Triclinic TeSe3O12 from first principles

This crystal was modelled from TeO3 (Pnma) by replacing 75% of the Te by Se in an ordered pattern.

The geometry is from PBE (VASP, 520 eV cutoff) under symmetry constraints. Single-point runs followed with the hybrid HSE06@PBE (GPAW). Values from the machine-learned potential MACE-MPA-0+D3(BJ) follow a separate relaxation.

Computing times, on virtual CPUs of a shared server
Method | k-points | One run
PBE (VASP) | 5×4×5 | not given
HSE06@PBE (GPAW) | 3×2×3 | 2.6 min on 4 CPUs
MACE-MPA-0+D3(BJ) | n/a | under 1 s on 1 CPU
One run is the wall time to compute the 16-atom cell from scratch, at fixed geometry with those k-points, plus any analysis of its bands, orbitals and charges, which differs between methods.

Spin-orbit coupling is left out of the properties listed below, though the crystal holds Te.

The crystal is triclinic (P-1). Its primitive cell in extended XYZ format, in Å:
16
Lattice="5.035 0.0312 0.0008 0.0436 7.0762 0.0015 0.0008 0.0011 4.9123" pbc="T T T"
O 2.653 1.787 1.814
O 4.942 5.27 4.273
O 0.137 1.838 0.642
O 2.426 5.322 3.101
O 1.698 6.637 0.92
O 0.96 0.439 3.267
O 4.059 4.046 1.533
O 3.536 3.082 3.999
O 1.543 4.026 0.916
O 1.02 3.063 3.381
O 3.382 0.472 3.994
O 4.12 6.669 1.648
Se 0.022 3.538 0.001
Se 2.54 3.554 2.457
Se 2.518 0.016 2.457
Te 0 0 0

At 0 K, MACE-MPA-0+D3(BJ) finds it unstable, with imaginary vibration at the zone centre (down to 46i cm⁻¹). Its PBE energy of mixing from TeO3 and SeO3 in the Pnma structure is +12 meV/atom.

Property | PBE | HSE06@PBE | MACE-MPA-0+D3(BJ)
Band gap (eV) | 0.70 | 1.80 | n/a
Formation energy (eV/atom) | −0.279 | n/a | −0.491
Volume per atom (Å³) | 10.94 | n/a | 10.86
Bulk modulus (GPa) | n/a | n/a | 103

In PBE the gap is indirect; the valence edge is mainly O p; the conduction edge is mainly O p.